Orthorhombic Cr2CN from first principles

This crystal was built from CrN (Pnma) by making a 1 + 1 superlattice of N and C (100) planes, then rearranging the C and N atoms into a pattern of space group Ama2.

Structure relaxed by r2SCAN in the program VASP. Relaxed separately: PBEsol (VASP), the machine-learned potential PET-OMat-S and OFR2 (VASP).

Computing times, on virtual CPUs of a shared Intel Xeon server
Method | k-points | One run
r2SCAN (VASP) | 6×7×7 | not given
r2SCAN (GPAW) | 6×7×7 | 35 min on 8 CPUs
PBEsol (VASP) | 6×7×7 | not given
TPSS (VASP) | 6×7×7 | not given
OFR2 (VASP) | 6×7×7 | not given
PET-OMat-S | n/a | under 1 s on 1 CPU
PBEsol+DMFT (w2dynamics) | 6×8×8 | not given
One run is the wall time to compute the 16-atom cell from scratch, at fixed geometry with those k-points, plus any analysis of its bands, orbitals and charges, which differs between methods. DMFT's k-points and times are for primitive cells, which can have fewer atoms, and one run covers its bands and all the iterations of its loop.

The properties listed below are for a state with no moment on Cr. The formation energy's elemental references include diamond-cubic C. OFR2 is an orbital-free form of r2SCAN, made for metals, which takes the density's Laplacian in place of the kinetic energy density. The density of states is a broadened average over interpolated bands, and can be 20% or more from the value at the Fermi level itself. The k-mesh alone can make changes of about 3% in the density of states, so its trend here is hardly resolved.

The crystal is orthorhombic, Ama2 (No. 40), with a = 5.154 Å, b = 9.372 Å, c = 5.421 Å. Its sites are C 4b (3/4, 0.167, 0.250), 4b (1/4, 0.083, 0.001); N 4b (1/4, 0.083, 0.500), 4b (1/4, 1/3, 0.249); Cr 4a (0, 0, 1/4), 8c (0.001, 0.251, 0.499), 4a (0, 0, 0.753).

At 0 K, PET-OMat-S finds it unstable, with imaginary vibration at the zone centre (down to 148i cm⁻¹). In r2SCAN another ordering, of space group P-6m2, lies 7 meV/atom lower.

Formation energy (eV/atom): r2SCAN gives −0.210, PBEsol gives −0.434, PET-OMat-S gives −0.286, OFR2 gives −0.405
Volume per atom (Å³): r2SCAN gives 8.18, PBEsol gives 7.97, PET-OMat-S gives 8.27, OFR2 gives 8.12
Density of states within 0.4 eV of E_F (states/eV per atom): r2SCAN gives 0.52, PBEsol gives 0.50, OFR2 gives 0.53

It has no band gap in r2SCAN, and the states at the Fermi level are mainly Cr d. Dynamical mean-field theory (PBEsol+DMFT in w2dynamics; U = 5.7 eV and J = 0.7 eV on Cr d; a static U of 6 eV on N p) describes the paramagnet at 600 K. Such results depend on U and J, and some true Mott insulators stay metals. The paramagnet is a Fermi liquid. It has a mass enhancement of 1.4 and no large unscreened d moment.